Crystal record: Cu2HgSiSeS3 (Cm)

This crystal was modelled from Cu2HgSiS4 (I-42m) by replacing 25% of the S by Se in an ordered pattern.

r2SCAN: meta-GGA DFT (our DFT code), gave the structure
G0W0@r2SCAN: many-body GW (VASP), at the r2SCAN geometry
PBEsol: plane-wave DFT (our DFT code), relaxed for itself

Computing times, on virtual CPUs of a shared AMD EPYC server
Method | k-points | One run
r2SCAN (our DFT code) | 6×6×6 | 1.7 min on 1 CPU
PBEsol (our DFT code) | 6×6×6 | 72 s on 1 CPU
MS2 (VASP) | 6×6×6 | not given
HSE06 (our DFT code) | 3×3×3 | 79 s on 1 CPU
G0W0@r2SCAN (VASP) | 3×3×3 | not given
evGW0@r2SCAN (VASP) | 3×3×3 | not given
One run is the wall time to compute the 8-atom cell from scratch, at fixed geometry with those k-points, plus any analysis of its bands, orbitals and charges, which differs between methods. Semilocal runs correct the energies, forces and stresses of HSE06 (our DFT code) for a coarse k-mesh, and a single run's time leaves them out.

The G0W0@r2SCAN gap is rough, as its basis and k-mesh aren't fully converged. Spin-orbit coupling is left out of the properties listed below, though the crystal holds Hg. The formation energy's elemental references include the S8 molecule.

The crystal is monoclinic (Cm). Its primitive cell in extended XYZ format, in Å:
8
Lattice="-2.7943 2.7943 5.2357 2.7517 -2.7517 5.1907 2.7873 2.7446 -5.2132" pbc="T T T"
Si -0.057 0.057 5.274
Se 1.188 -1.188 3.805
S 1.559 1.573 1.383
S -1.233 1.233 3.908
S 1.171 1.228 6.596
Cu 2.859 0.068 2.537
Cu -0.075 2.679 2.56
Hg -2.782 2.782 5.239

At 0 K, r2SCAN finds no imaginary vibration at the zone centre. Its r2SCAN energy of mixing from Cu2HgSiS4 and Cu2HgSiSe4 in the I-42m structure is +4 meV/atom.

Band gap (eV): r2SCAN gives 0.59, G0W0@r2SCAN gives 0.92, PBEsol gives 0.38
Formation energy (eV/atom): r2SCAN gives −0.470, PBEsol gives −0.403
Volume per atom (Å³): r2SCAN gives 19.99, PBEsol gives 19.53
Bulk modulus (GPa): PBEsol gives 80

In r2SCAN the gap is direct; the valence edge is mainly Cu d and S p. The self-consistent evGW0@r2SCAN in the program VASP gives a band gap of 1.06 eV. The hybrid HSE06 in our DFT code disagrees on the band gap, giving 1.46 eV. GAM in the program VASP disagrees on the formation energy, giving −0.247 eV/atom.